Relaxed structures from a DFT study of interstitial Na in TiO2 (I41/amd)

They can include metastable forms and reference structures, such as a clean host or a free molecule. Learned potentials proposed many of the starting structures, and made any amorphous part.

A periodic cell (NaO48Ti24, charge +1), relaxed in r2SCAN:
73
Lattice="0 0 9.58 -7.5551 7.5551 0 -9.4438 -1.8888 4.79" pbc="T T T"
Ti -3.744 2.813 1.181
Ti -7.5 6.653 1.189
O -5.634 2.762 1.596
O -9.458 6.577 1.582
O -7.536 2.805 3.167
O -3.763 2.827 3.178
O -11.362 6.58 3.165
O -7.562 6.593 3.169
Ti -5.705 -0.953 3.592
Ti -9.428 2.829 3.559
Ti -5.641 2.804 3.591
Ti -9.473 6.586 3.562
O -9.443 0.938 3.981
O -5.66 0.925 3.989
O -1.887 0.918 3.978
O -13.225 4.701 3.978
O -9.437 4.705 3.969
O -5.663 4.706 3.976
O -5.681 -0.957 5.569
O -9.456 -0.943 5.563
O -13.261 2.813 5.567
O -9.451 2.833 5.566
O -5.677 2.812 5.565
O -9.476 6.582 5.564
Ti -13.243 4.708 5.932
Ti -5.663 4.701 5.925
Ti -5.671 0.927 5.981
Ti -1.91 0.896 5.964
Ti -9.434 0.96 5.963
Ti -9.447 4.702 6.013
O -11.326 0.947 6.378
O -3.789 0.932 6.382
O -7.559 0.952 6.378
O -11.362 4.701 6.365
O -7.542 4.721 6.363
O -15.107 4.777 6.381
O -5.639 4.709 7.944
O -9.441 0.917 7.958
O -5.672 0.919 7.967
O -1.901 0.913 7.957
O -13.262 4.683 7.951
O -9.447 4.703 7.966
Ti -11.443 4.704 8.306
Ti -7.449 4.714 8.315
Ti -11.318 0.924 8.368
Ti -7.563 0.95 8.364
Ti -3.782 0.91 8.366
Ti -15.151 4.728 8.387
O -7.561 -0.952 8.78
O -11.289 2.824 8.79
O -7.565 2.833 8.779
O -3.759 2.81 8.779
O -11.323 6.578 8.779
O -7.586 6.588 8.786
Na -9.454 4.709 10.175
O -11.358 0.913 10.354
O -7.581 0.933 10.354
O -3.785 0.927 10.354
O -15.11 4.713 10.36
O -11.514 4.708 10.358
O -7.397 4.71 10.36
Ti -7.604 -0.956 10.76
Ti -11.406 2.76 10.765
Ti -7.467 2.78 10.782
Ti -11.437 6.629 10.783
O -9.467 -0.953 11.167
O -5.716 -0.89 11.181
O -13.241 2.77 11.169
O -9.444 2.847 11.165
O -11.337 2.81 12.748
O -7.58 -0.984 12.759
Ti -9.47 -0.953 13.16
Ti -13.192 2.797 13.174

A periodic cell (NaO48Ti24, charge +1), relaxed in r2SCAN:
73
Lattice="0 0 9.58 -7.5551 7.5551 0 -9.4438 -1.8888 4.79" pbc="T T T"
Ti -3.752 2.866 1.193
Ti -7.469 6.7 1.193
O -5.642 2.807 1.605
O -9.447 6.739 1.599
O -7.544 2.83 3.171
O -3.768 2.839 3.182
O -11.343 6.596 3.17
O -7.545 6.58 3.167
Ti -5.676 -0.941 3.6
Ti -9.442 2.8 3.579
Ti -5.66 2.831 3.599
Ti -9.451 6.64 3.585
O -9.437 4.72 3.94
O -9.453 0.944 3.999
O -5.655 0.944 3.996
O -1.863 0.945 3.998
O -13.213 4.726 3.999
O -5.657 4.716 3.999
O -9.403 -0.911 5.576
O -5.67 -0.937 5.58
O -13.245 2.844 5.58
O -9.452 2.846 5.572
O -5.69 2.83 5.578
O -9.46 6.601 5.57
Ti -5.666 0.945 5.984
Ti -1.9 0.917 5.988
Ti -9.431 0.973 5.993
Ti -13.193 4.738 5.975
Ti -9.446 4.72 5.99
Ti -5.698 4.707 5.973
O -11.327 0.949 6.386
O -3.784 0.946 6.39
O -7.552 0.97 6.389
O -11.326 4.737 6.394
O -7.567 4.733 6.395
O -15.082 4.785 6.393
O -9.44 0.931 7.969
O -5.666 0.936 7.971
O -1.892 0.932 7.969
O -13.223 4.695 7.97
O -9.444 4.715 8.016
O -5.666 4.726 7.97
Ti -11.33 0.945 8.368
Ti -7.553 0.937 8.366
Ti -3.779 0.956 8.364
Ti -15.117 4.72 8.39
Ti -11.371 4.726 8.389
Ti -7.522 4.721 8.388
O -7.558 -0.954 8.784
O -11.301 2.822 8.798
O -7.556 2.822 8.794
O -3.751 2.844 8.783
O -11.319 6.622 8.798
O -7.569 6.623 8.797
O -11.4 0.915 10.366
O -7.526 0.918 10.361
O -3.825 0.977 10.363
O -15.117 4.717 10.373
O -11.46 4.722 10.367
O -7.443 4.726 10.369
Ti -7.581 -0.973 10.774
Ti -11.424 2.747 10.771
Ti -7.47 2.744 10.772
Na -9.45 4.726 10.791
Ti -11.42 6.707 10.772
O -9.455 -0.919 11.176
O -5.696 -0.898 11.187
O -9.447 2.714 11.177
O -13.256 2.795 11.179
O -11.344 2.851 12.747
O -7.564 -0.967 12.762
Ti -9.45 -0.945 13.157
Ti -13.221 2.839 13.176

A periodic cell (NaO96Ti48, charge +1), relaxed in r2SCAN:
145
Lattice="0 -7.5551 9.58 0 7.5551 9.58 -11.3326 -7.5551 0" pbc="T T T"
O -3.956 -2.83 0.801
Ti -11.248 -8.449 1.213
Ti -7.588 -4.725 1.191
O -5.705 -4.769 1.611
O -1.889 -0.946 1.591
O -11.319 -8.486 3.181
O -7.568 -4.718 3.186
O -3.792 -4.733 3.181
O -3.794 -0.932 3.178
Ti -9.426 -8.492 3.606
Ti -9.453 -4.725 3.592
Ti -5.687 -4.726 3.607
Ti -1.892 -0.928 3.571
O -9.438 -6.607 4.001
O -5.668 -6.613 4.001
O -5.667 -2.832 3.991
O -1.888 -2.832 3.957
O -1.888 0.952 3.991
O -9.445 -8.496 5.581
O -9.441 -4.721 5.577
O -5.67 -4.724 5.581
O -1.891 -4.719 5.559
O -5.67 -0.94 5.581
O -1.892 -0.945 5.558
O -1.891 2.837 5.589
Ti -9.458 -10.387 5.971
Ti -9.442 -6.608 5.989
Ti -5.668 -6.613 5.988
Ti -9.404 -2.833 5.952
Ti -5.652 -2.834 5.971
Ti -1.889 -2.833 5.953
Ti -1.888 0.943 5.978
O -7.556 -6.609 6.393
O -3.779 -6.608 6.389
O -11.309 -2.832 6.384
O -7.535 -2.832 6.383
O -3.772 -2.831 6.378
O -0.007 -2.83 6.378
O -3.779 0.947 6.39
O -0.001 0.946 6.389
O -9.464 -10.388 7.966
O -9.446 -6.595 7.975
O -5.665 -6.626 7.974
O -1.889 -6.613 7.967
O -9.399 -2.832 7.955
O -5.647 -2.833 7.966
O -1.889 -2.833 7.95
O -1.889 0.946 7.967
O -5.665 0.962 7.975
O -1.889 4.722 7.989
Ti -11.229 -2.832 8.326
Ti -7.604 -10.387 8.382
Ti -7.556 -6.609 8.378
Ti -3.775 -6.613 8.369
Ti -7.508 -2.831 8.382
Ti -3.761 -2.832 8.369
Ti -0.018 -2.831 8.369
Ti -7.556 0.946 8.379
Ti -3.775 0.95 8.369
Ti -0.005 0.951 8.369
O -7.578 -8.501 8.784
O -3.761 -8.51 8.794
O -7.529 -4.719 8.784
O -3.765 -4.723 8.779
O -0.01 -4.723 8.779
O -7.527 -0.946 8.784
O -3.765 -0.941 8.779
O -0.01 -0.941 8.78
O -3.757 2.846 8.799
O -0.016 2.845 8.795
O -0.017 6.6 8.798
Na -1.89 4.722 10.203
O -11.317 -14.156 10.365
O -7.56 -10.387 10.367
O -11.316 -6.618 10.364
O -7.558 -6.61 10.361
O -3.797 -6.602 10.364
O -11.157 -2.833 10.38
O -7.555 -2.832 10.367
O -3.775 -2.832 10.358
O -0.007 -2.832 10.359
O -7.557 0.945 10.362
O -3.8 0.937 10.366
Ti -7.591 -8.496 10.77
Ti -3.87 -8.455 10.794
Ti -11.242 -4.767 10.794
Ti -7.52 -4.725 10.77
Ti -3.767 -4.714 10.768
Ti -0.01 -4.711 10.769
Ti -3.768 -0.955 10.769
Ti -0.011 -0.953 10.768
Ti -7.523 -0.941 10.771
Ti -3.864 2.784 10.792
O -9.457 -12.274 11.18
O -9.457 -8.498 11.18
O -5.707 -8.446 11.191
O -9.406 -4.771 11.191
O -5.655 -4.72 11.18
O -1.89 -4.72 11.181
O -9.407 -0.893 11.191
O -5.655 -0.944 11.18
O -1.889 -0.941 11.18
O -1.89 2.836 11.172
O -7.569 -8.504 12.767
O -11.318 -4.733 12.759
O -7.543 -4.718 12.767
O -3.774 -4.715 12.76
O -0.005 -4.715 12.76
O -3.774 -0.953 12.76
O -0.005 -0.951 12.76
O -7.543 -0.949 12.767
Ti -9.455 -8.494 13.172
Ti -5.692 -8.492 13.188
Ti -9.422 -4.726 13.188
Ti -5.658 -4.724 13.172
Ti -1.89 -4.709 13.18
Ti -1.891 -0.953 13.18
Ti -5.66 -0.938 13.172
Ti -1.889 2.821 13.15
O -9.441 -10.387 13.57
O -9.44 -6.613 13.581
O -5.668 -6.607 13.581
O -9.442 -2.832 13.571
O -5.667 -2.832 13.57
O -1.887 -2.832 13.599
O -1.888 0.939 13.571
O -9.441 -8.498 15.157
O -9.445 -4.724 15.161
O -5.675 -4.721 15.157
O -5.674 -0.943 15.157
O -1.891 -0.946 15.169
Ti -5.706 -2.833 15.532
Ti -9.442 -6.614 15.569
Ti -5.668 -6.607 15.569
Ti -1.888 -2.833 15.605
Ti -1.89 0.947 15.558
O -7.556 -6.609 15.973
O -7.577 -2.83 15.963
O -3.803 -2.831 15.963
O 0 0.947 15.969
O -5.712 -2.837 17.535
O -9.446 -6.629 17.554
Ti -3.882 -2.829 17.905
Ti -0.005 0.943 17.949
O -7.58 -4.719 18.364

A periodic cell (NaO48Ti24, charge +1), relaxed in HSE06:
73
Lattice="0 0 9.58 -7.5551 7.5551 0 -9.4438 -1.8888 4.79" pbc="T T T"
Ti -3.746 2.813 1.18
Ti -7.489 6.655 1.189
O -5.635 2.763 1.609
O -9.455 6.581 1.598
O -11.359 6.589 3.149
O -7.54 2.809 3.152
O -3.765 2.826 3.166
O -7.556 6.596 3.156
Ti -5.706 -0.949 3.588
Ti -9.433 2.83 3.564
Ti -5.643 2.806 3.59
Ti -9.469 6.587 3.566
O -9.446 0.939 3.993
O -5.666 0.927 3.999
O -1.888 0.918 3.992
O -13.226 4.705 3.992
O -9.441 4.706 3.978
O -5.665 4.708 3.993
O -5.674 2.813 5.55
O -5.682 -0.956 5.551
O -9.449 -0.945 5.551
O -13.25 2.814 5.553
O -9.449 2.832 5.558
O -9.469 6.582 5.555
Ti -13.241 4.709 5.932
Ti -5.662 4.699 5.93
Ti -5.67 0.927 5.978
Ti -1.908 0.897 5.965
Ti -9.434 0.959 5.964
Ti -9.446 4.704 6.006
O -11.329 0.941 6.389
O -7.559 0.949 6.389
O -3.788 0.926 6.39
O -11.362 4.707 6.387
O -7.54 4.715 6.384
O -15.105 4.772 6.39
O -9.444 0.923 7.945
O -1.9 0.915 7.945
O -13.255 4.688 7.938
O -9.45 4.703 7.945
O -5.646 4.71 7.939
O -5.673 0.922 7.951
Ti -11.45 4.705 8.319
Ti -7.449 4.713 8.324
Ti -11.321 0.922 8.368
Ti -7.565 0.946 8.362
Ti -3.783 0.913 8.362
Ti -15.146 4.728 8.384
O -7.566 -0.955 8.791
O -11.304 2.823 8.8
O -7.56 2.829 8.79
O -3.763 2.811 8.79
O -11.332 6.581 8.788
O -7.582 6.59 8.798
Na -9.453 4.708 10.173
O -11.356 0.915 10.342
O -7.572 0.932 10.341
O -3.785 0.926 10.341
O -15.111 4.71 10.343
O -11.514 4.707 10.355
O -7.394 4.707 10.355
Ti -7.599 -0.958 10.759
Ti -11.414 2.756 10.766
Ti -7.46 2.774 10.78
Ti -11.441 6.633 10.779
O -9.461 -0.956 11.177
O -5.712 -0.895 11.189
O -13.241 2.767 11.18
O -9.445 2.839 11.181
O -7.581 -0.98 12.745
O -11.344 2.808 12.736
Ti -9.471 -0.951 13.158
Ti -13.197 2.798 13.174

A periodic cell (NaO48Ti24, net moment 1 μB), relaxed in HSE06:
73
Lattice="0 0 9.58 -7.5551 7.5551 0 -9.4438 -1.8888 4.79" pbc="T T T"
Ti -3.753 2.815 1.185
Ti -7.492 6.655 1.192
O -5.636 2.764 1.606
O -9.456 6.581 1.596
O -7.544 2.815 3.155
O -3.762 2.825 3.171
O -11.363 6.592 3.153
O -7.554 6.598 3.16
Ti -5.695 -0.949 3.59
Ti -9.427 2.827 3.566
Ti -5.641 2.804 3.585
Ti -9.463 6.585 3.562
O -9.455 0.937 3.99
O -5.675 0.93 3.997
O -1.895 0.921 3.992
O -13.238 4.703 3.989
O -9.451 4.707 3.978
O -5.669 4.711 3.993
O -5.675 -0.954 5.553
O -9.442 -0.946 5.553
O -13.237 2.811 5.555
O -9.441 2.832 5.56
O -5.671 2.817 5.553
O -9.46 6.585 5.559
Ti -13.246 4.71 5.93
Ti -5.667 4.699 5.928
Ti -5.679 0.926 5.973
Ti -1.913 0.899 5.963
Ti -9.443 0.956 5.964
Ti -9.455 4.703 6.001
O -11.324 0.937 6.387
O -7.554 0.943 6.389
O -3.785 0.927 6.39
O -11.356 4.704 6.382
O -7.538 4.715 6.385
O -15.101 4.761 6.388
O -9.44 0.923 7.948
O -1.903 0.916 7.944
O -13.25 4.688 7.94
O -9.449 4.7 7.947
O -5.649 4.71 7.938
O -5.67 0.921 7.951
Ti -11.446 4.703 8.317
Ti -7.446 4.711 8.326
Ti -11.321 0.92 8.362
Ti -7.561 0.942 8.361
Ti -3.776 0.917 8.365
Ti -15.143 4.724 8.379
O -7.567 -0.953 8.79
O -11.311 2.825 8.797
O -7.561 2.828 8.788
O -3.771 2.808 8.787
O -11.336 6.58 8.787
O -7.583 6.587 8.794
Na -9.452 4.71 10.177
O -11.351 0.917 10.342
O -7.57 0.93 10.342
O -3.776 0.923 10.342
O -15.108 4.711 10.345
O -11.511 4.703 10.354
O -7.393 4.703 10.355
Ti -7.6 -0.956 10.762
Ti -11.418 2.759 10.768
Ti -7.466 2.776 10.784
Ti -11.439 6.638 10.782
O -9.463 -0.954 11.177
O -5.714 -0.896 11.187
O -13.244 2.767 11.18
O -9.449 2.84 11.178
O -7.587 -0.973 12.746
O -11.351 2.815 12.735
Ti -9.46 -0.951 13.162
Ti -13.193 2.8 13.18

A periodic cell (NaO48Ti24, charge +1), relaxed in DD-RSH-CAM:
73
Lattice="0 0 9.58 -7.5551 7.5551 0 -9.4438 -1.8888 4.79" pbc="T T T"
Ti -3.747 2.815 1.181
Ti -7.485 6.656 1.187
O -5.638 2.772 1.617
O -9.452 6.571 1.604
O -7.54 2.807 3.142
O -11.359 6.596 3.141
O -7.553 6.601 3.144
O -3.768 2.821 3.155
Ti -5.702 -0.949 3.591
Ti -9.435 2.83 3.559
Ti -5.646 2.806 3.591
Ti -9.467 6.586 3.561
O -9.447 0.939 4.003
O -5.669 0.928 4.009
O -1.889 0.917 4.002
O -13.227 4.705 4.002
O -9.444 4.705 3.992
O -5.665 4.707 4.004
O -5.685 -0.955 5.542
O -9.441 -0.945 5.542
O -13.24 2.815 5.544
O -9.448 2.833 5.545
O -5.67 2.813 5.541
O -9.462 6.581 5.543
Ti -13.236 4.711 5.933
Ti -5.666 4.699 5.931
Ti -5.671 0.928 5.979
Ti -1.908 0.896 5.965
Ti -9.436 0.96 5.965
Ti -9.448 4.704 6.013
O -11.33 0.935 6.397
O -7.56 0.947 6.4
O -3.787 0.921 6.4
O -11.362 4.711 6.397
O -7.54 4.71 6.395
O -15.103 4.761 6.398
O -9.446 0.931 7.937
O -5.672 0.924 7.942
O -1.898 0.915 7.936
O -13.257 4.695 7.93
O -9.45 4.703 7.946
O -5.644 4.708 7.931
Ti -11.453 4.705 8.32
Ti -7.446 4.71 8.324
Ti -11.324 0.921 8.366
Ti -7.565 0.945 8.361
Ti -3.782 0.914 8.361
Ti -15.147 4.726 8.387
O -7.57 -0.955 8.801
O -11.324 2.822 8.806
O -7.549 2.828 8.799
O -3.766 2.811 8.8
O -11.345 6.582 8.798
O -7.567 6.59 8.805
Na -9.452 4.707 10.176
O -11.359 0.915 10.332
O -7.563 0.931 10.334
O -3.79 0.927 10.333
O -15.115 4.71 10.335
O -11.499 4.709 10.342
O -7.408 4.706 10.341
Ti -7.599 -0.959 10.761
Ti -11.418 2.755 10.764
Ti -7.462 2.772 10.78
Ti -11.439 6.636 10.78
O -9.461 -0.956 11.186
O -5.709 -0.907 11.198
O -13.243 2.772 11.187
O -9.449 2.847 11.186
O -7.577 -0.972 12.736
O -11.347 2.804 12.725
Ti -9.466 -0.951 13.157
Ti -13.196 2.799 13.176

A periodic cell (NaO48Ti24, net moment 1 μB), relaxed in DD-RSH-CAM:
73
Lattice="0 0 9.58 -7.5551 7.5551 0 -9.4438 -1.8888 4.79" pbc="T T T"
Ti -3.755 2.819 1.184
Ti -7.49 6.656 1.19
O -5.641 2.773 1.615
O -9.456 6.573 1.604
O -7.545 2.815 3.144
O -11.363 6.601 3.144
O -7.551 6.602 3.15
O -3.764 2.821 3.16
Ti -5.69 -0.95 3.592
Ti -9.428 2.826 3.563
Ti -5.644 2.802 3.587
Ti -9.461 6.584 3.559
O -9.454 0.938 3.998
O -5.676 0.931 4.007
O -1.893 0.922 4.002
O -13.236 4.703 3.999
O -9.452 4.708 3.992
O -5.668 4.712 4.002
O -5.679 -0.951 5.544
O -9.434 -0.945 5.542
O -13.231 2.813 5.545
O -9.443 2.836 5.547
O -5.67 2.818 5.545
O -9.459 6.585 5.548
Ti -13.243 4.712 5.932
Ti -5.672 4.699 5.929
Ti -5.68 0.927 5.976
Ti -1.912 0.898 5.964
Ti -9.446 0.957 5.965
Ti -9.456 4.704 6.009
O -11.323 0.93 6.397
O -7.553 0.942 6.398
O -3.784 0.923 6.397
O -15.098 4.749 6.398
O -11.352 4.705 6.394
O -7.537 4.711 6.394
O -9.439 0.928 7.941
O -5.669 0.921 7.943
O -1.902 0.915 7.937
O -13.25 4.694 7.935
O -5.646 4.709 7.931
O -9.446 4.701 7.95
Ti -11.448 4.702 8.317
Ti -7.443 4.709 8.326
Ti -11.324 0.919 8.36
Ti -7.561 0.941 8.359
Ti -3.776 0.917 8.363
Ti -15.144 4.722 8.381
O -7.567 -0.953 8.799
O -11.326 2.824 8.804
O -7.547 2.825 8.795
O -3.77 2.807 8.794
O -11.344 6.58 8.797
O -7.566 6.586 8.801
Na -9.451 4.71 10.18
O -11.358 0.917 10.334
O -7.564 0.928 10.334
O -3.787 0.922 10.333
O -15.115 4.711 10.337
O -11.497 4.702 10.342
O -7.408 4.699 10.341
Ti -7.599 -0.957 10.762
Ti -11.422 2.759 10.766
Ti -7.468 2.776 10.782
Ti -11.437 6.642 10.781
O -9.464 -0.954 11.184
O -5.714 -0.908 11.195
O -13.247 2.773 11.186
O -9.456 2.848 11.183
O -7.584 -0.963 12.735
O -11.354 2.812 12.724
Ti -9.455 -0.952 13.16
Ti -13.192 2.8 13.182
